Computed properties of SrYO2Br (I4mm)

This crystal was modelled from SrAcO2I (I4mm) by replacing Ac by Y, then replacing I by Br.

The geometry is from HSE06 (VASP, 520 eV cutoff) under symmetry constraints. Single-point runs followed with LAK (VASP). Values from r2SCAN (VASP) and the machine-learned potential MACE-MPA-0 follow a separate relaxation.

Computing times, on virtual CPUs of a shared AMD EPYC server
Method | k-points | One run
HSE06 (VASP) | 4×4×4 | not given
r2SCAN (VASP) | 6×6×6 | not given
LAK (VASP) | 6×6×6 | not given
TASK (GPAW) | 6×6×6 | 8.6 min on 2 CPUs
MACE-MPA-0 | n/a | under 1 s on 1 CPU
One run is the wall time to compute the 5-atom cell from scratch, at fixed geometry with those k-points, plus any analysis of its bands, orbitals and charges, which differs between methods. Semilocal runs correct the energies, forces and stresses of HSE06 (VASP) for a coarse k-mesh, and a single run's time leaves them out.

A machine-learned potential finds that this structure, once disturbed, distorts and gains at least 72 meV per atom. The formation energy's elemental references include the Br2 molecule. The HSE06 k-mesh is coarse, which can put its gap about 0.05 eV off.

Property | Method and value
Band gap (eV) | HSE06 gives 3.83, r2SCAN gives 2.93, LAK gives 3.04
Formation energy (eV/atom) | HSE06 gives −3.021, r2SCAN gives −3.188, MACE-MPA-0 gives −2.977
Volume per atom (Å³) | HSE06 gives 21.43, r2SCAN gives 21.19, MACE-MPA-0 gives 21.88
Harmonic-mean electron mass (m_e) | r2SCAN gives 0.458
Harmonic-mean hole mass (m_e) | r2SCAN gives 2.40

In HSE06 the gap is indirect; the valence edge is mainly O p. TASK in the program GPAW disagrees on the band gap, giving 4.98 eV.

At 0 K, MACE-MPA-0 finds it unstable against strain.

The crystal is tetragonal (I4mm). Its primitive cell in extended XYZ format, in Å:
5
Lattice="0 -4.0437 0 -4.0437 0 0 2.0219 -2.0219 -6.552" pbc="T T T"
O -2.022 -4.044 -1.176
O 0 -2.022 -1.176
Sr -2.022 -2.022 -6.44
Br 0 -4.044 -4.338
Y -2.022 -2.022 -1.983

Y has 4 Br at 3.70 and 4 O at 2.18 Å.